Crystal record: Hg3Be5S5Se3 (P3m1)

Hg3Be5S5Se3 was derived from Hg3Zn5S5Se3 (P3m1; itself made from ZnS by substitution) by replacing Zn by Be.

We optimised the atoms and lattice with plane-wave r2SCAN in our DFT code, keeping the symmetry. For comparison we relaxed it with PBEsol (our DFT code) and the machine-learned potential PET-MAD-S 1.6.

Computing times, on virtual CPUs of a shared Intel Xeon server
Method | k-points | One run
r2SCAN (our DFT code) | 8×8×1 | 1.9 min on 1 CPU
PBEsol (our DFT code) | 8×8×1 | 52 s on 1 CPU
rSCAN (VASP) | 8×8×1 | not given
sX-LDA (VASP) | 5×5×1 | not given
PET-MAD-S 1.6 | n/a | under 1 s on 1 CPU
One run is the wall time to compute the 16-atom cell from scratch, at fixed geometry with those k-points, plus any analysis of its bands, orbitals and charges, which differs between methods.

A machine-learned potential finds that this structure, once disturbed, distorts and gains at least 7 meV per atom. The formation energy's elemental references include the S8 molecule.

Property | Method and value
Formation energy (eV/atom) | r2SCAN gives −0.643, PBEsol gives −0.555, PET-MAD-S 1.6 gives −0.652
Volume per atom (Å³) | r2SCAN gives 19.31, PBEsol gives 18.87, PET-MAD-S 1.6 gives 19.30
Highest TO phonon at Γ (cm⁻¹) | r2SCAN gives 632, PBEsol gives 622, PET-MAD-S 1.6 gives 626

It has no band gap in r2SCAN.

At 0 K, r2SCAN finds a vibration that is very soft or unstable.

The crystal is trigonal (P3m1). Its primitive cell in fractional coordinates:
a, b, c = 3.719, 3.719, 25.789 Å; α, β, γ = 90°, 90°, 120°
S 0.3333 0.6667 0.6065
S 0.6667 0.3333 0.196
S 0.6667 0.3333 0.8282
S 0.6667 0.3333 0.5012
S 0.3333 0.6667 0.092
Be 0.6667 0.3333 0.7472
Be 0.6667 0.3333 0.1165
Be 0 0 0.8533
Be 0.3333 0.6667 0.5258
Be 0 0 0.6317
Se 0 0 0.9384
Se 0 0 0.3468
Se 0 0 0.7172
Hg 0.3333 0.6667 0.9966
Hg 0 0 0.2475
Hg 0.6667 0.3333 0.4052